Crystal record: C15H10Se2 (P-1)

C15H10Se2 was modelled from C15H10O2 (P-1) by replacing O by Se.

How was it computed?
Our DFT code relaxed the cell in r2SCAN+D3(BJ), with our DFT code's soft PAW datasets, plane waves to 500 eV, Gaussian smearing of 0.1 eV. That geometry also served for the hybrid DD-r2SCANH (VASP).

Computing times, on virtual CPUs of a shared AMD EPYC server
Method | k-points | One run
r2SCAN+D3(BJ) (our DFT code) | 8×3×2 | 2.1 min on 2 CPUs
r2SCAN+D3(BJ) (VASP) | 8×3×2 | not given
r2SCAN (our DFT code) | 8×3×2 | 3.2 min on 8 CPUs
r2SCAN-L (VASP) | 8×3×2 | not given
DD-r2SCANH (VASP) | 5×2×1 | not given
One run is the wall time to compute the 54-atom cell from scratch, at fixed geometry with those k-points, plus any analysis of its bands, orbitals and charges, which differs between methods. One run of DD-r2SCANH (VASP) leaves out the run for its permittivity.

An atom moved by 1.8 Å as the cell relaxed, so its bonds may not be those that it was built with. The cell's proportions changed by 27% as it relaxed. The formation energy's elemental references include diamond-cubic C. DD-r2SCANH is a dielectric-dependent global hybrid on r2SCAN, whose share of exact exchange is 1/ε∞. By the cell's electronic permittivity in r2SCAN, 1/ε∞ is 24.6%.

Where are the atoms?
The crystal is triclinic (P-1). Its primitive cell in POSCAR format:
C15H10Se2
1.0
4.2003 0.1137 -0.414
0.2936 9.4067 0.4487
-3.3014 -2.3372 15.1723
H C Se
20 30 4
Direct
0.9661 0.053 0.3921
0.0339 0.947 0.6079
0.8096 0.8051 0.3738
0.1904 0.1949 0.6262
0.8702 0.641 0.2444
0.1298 0.359 0.7556
0.0539 0.7367 0.1269
0.9461 0.2633 0.8731
0.3695 0.121 0.0002
0.6305 0.879 0.9998
0.4754 0.3762 0.9995
0.5246 0.6238 0.0005
0.4513 0.5469 0.1305
0.5487 0.4531 0.8695
0.334 0.4665 0.2583
0.666 0.5335 0.7417
0.2327 0.9315 0.0683
0.7673 0.0685 0.9317
0.5623 0.3317 0.526
0.4377 0.6683 0.474
0.9977 0.9845 0.3355
0.0023 0.0155 0.6645
0.9092 0.8444 0.325
0.0908 0.1556 0.675
0.9357 0.7519 0.2503
0.0643 0.2481 0.7497
0.04 0.8043 0.1861
0.96 0.1957 0.8139
0.1267 0.9498 0.1937
0.8733 0.0502 0.8063
0.3612 0.1977 0.0562
0.6388 0.8023 0.9438
0.4175 0.3387 0.0557
0.5825 0.6613 0.9443
0.404 0.4349 0.1299
0.596 0.5651 0.8701
0.3385 0.3895 0.2026
0.6615 0.6105 0.7974
0.2717 0.2443 0.2058
0.7283 0.7557 0.7942
0.2053 0.189 0.2797
0.7947 0.811 0.7203
0.1165 0.0431 0.2717
0.8835 0.9569 0.7283
0.2192 0.0031 0.1261
0.7808 0.9969 0.8739
0.284 0.147 0.1292
0.716 0.853 0.8708
0.2484 0.2776 0.3654
0.7516 0.7224 0.6346
0.5358 0.1958 0.4679
0.4642 0.8042 0.5321
0.0635 0.4501 0.3808
0.9365 0.5499 0.6192

What does the calculation predict?
Method | Band gap (eV) | Formation energy (eV/atom) | Volume per atom (Å³) | Harmonic-mean electron mass (m_e)
r2SCAN+D3(BJ) | 1.13 | 0.048 | 10.94 | 3.479
DD-r2SCANH | 2.59 | n/a | n/a | n/a

In r2SCAN+D3(BJ) the gap is indirect; the valence edge is mainly Se p; the conduction edge is mainly C p and Se p. The hybrid HSE06+D3 in the program VASP has no result, as its relaxation didn't settle in 28 steps.

What is known of its stability?
In r2SCAN+D3(BJ) it is unstable against its elements.